Relaxed structures: AgAlW2O8

In AgAlW2O8, every W atom was replaced by Mo or Te. Each began in the structure of AgAlW2O8, and the atoms and the lattice relaxed within its symmetry.

AgAlW2O8 (P2/c), relaxed in optB88-vdW (SIESTA):
{"group": "P2/c", "cell": {"a": 10.085, "b": 5.693, "c": 4.93, "beta": 90.01}, "sites": [["Ag", "2e", 0, 0.2909, 0.25], ["Al", "2f", 0.5, 0.3431, 0.25], ["O", "4g", 0.1566, 0.3859, 0.6146], ["O", "4g", 0.1807, 0.0902, 0.0506], ["O", "4g", 0.3839, 0.1278, 0.4171], ["O", "4g", 0.3991, 0.3851, 0.9178], ["W", "4g", 0.2746, 0.1865, 0.7389]]}

AgAlMo2O8 (P2/c), relaxed in PBEsol (VASP):
{"group": "P2/c", "cell": {"a": 9.811, "b": 5.649, "c": 4.848, "beta": 90.26}, "sites": [["Ag", "2e", 0, 0.2987, 0.75], ["Al", "2f", 0.5, 0.343, 0.75], ["Mo", "4g", 0.2711, 0.1888, 0.2602], ["O", "4g", 0.1512, 0.3812, 0.3915], ["O", "4g", 0.1733, 0.0909, 0.955], ["O", "4g", 0.3809, 0.1278, 0.5848], ["O", "4g", 0.3976, 0.3856, 0.0821]]}

AgAlMo2O8 (P2/c), relaxed in optB88-vdW (SIESTA):
{"group": "P2/c", "cell": {"a": 10.01, "b": 5.701, "c": 4.899, "beta": 90.14}, "sites": [["Ag", "2e", 0, 0.2837, 0.75], ["Al", "2f", 0.5, 0.3407, 0.75], ["Mo", "4g", 0.2735, 0.1908, 0.2623], ["O", "4g", 0.1547, 0.3855, 0.3897], ["O", "4g", 0.1764, 0.0888, 0.959], ["O", "4g", 0.3825, 0.1263, 0.5843], ["O", "4g", 0.3984, 0.3864, 0.0812]]}

AgAlTe2O8 (P2/c), relaxed in PBEsol (VASP):
{"group": "P2/c", "cell": {"a": 9.873, "b": 5.586, "c": 5.065, "beta": 93.58}, "sites": [["Ag", "2e", 0, 0.3239, 0.25], ["Al", "2f", 0.5, 0.3549, 0.25], ["O", "4g", 0.1476, 0.3925, 0.5852], ["O", "4g", 0.1717, 0.0967, 0.0346], ["O", "4g", 0.384, 0.1181, 0.3975], ["O", "4g", 0.4015, 0.3891, 0.9148], ["Te", "4g", 0.2707, 0.1714, 0.7239]]}

AgAlTe2O8 (P2/c), held on the lattice of AgAlW2O8, relaxed in r2SCAN (VASP):
{"group": "P2/c", "cell": {"a": 10.0, "b": 5.654, "c": 4.892, "beta": 90.15}, "sites": [["Ag", "2e", 0, 0.3278, 0.75], ["Al", "2f", 0.5, 0.3529, 0.75], ["O", "4g", 0.1556, 0.385, 0.3881], ["O", "4g", 0.1818, 0.0969, 0.9238], ["O", "4g", 0.3878, 0.1185, 0.5845], ["O", "4g", 0.4019, 0.3866, 0.0761], ["Te", "4g", 0.2742, 0.1759, 0.2542]]}

AgAlTe2O8 (P2/c), held on the lattice of AgAlW2O8, relaxed in PBEsol (VASP):
{"group": "P2/c", "cell": {"a": 9.91, "b": 5.637, "c": 4.892, "beta": 90.07}, "sites": [["Ag", "2e", 0, 0.3249, 0.25], ["Al", "2f", 0.5, 0.3514, 0.25], ["O", "4g", 0.1477, 0.389, 0.601], ["O", "4g", 0.1738, 0.098, 0.0721], ["O", "4g", 0.3861, 0.1159, 0.4103], ["O", "4g", 0.4002, 0.3914, 0.9242], ["Te", "4g", 0.2705, 0.1785, 0.7409]]}
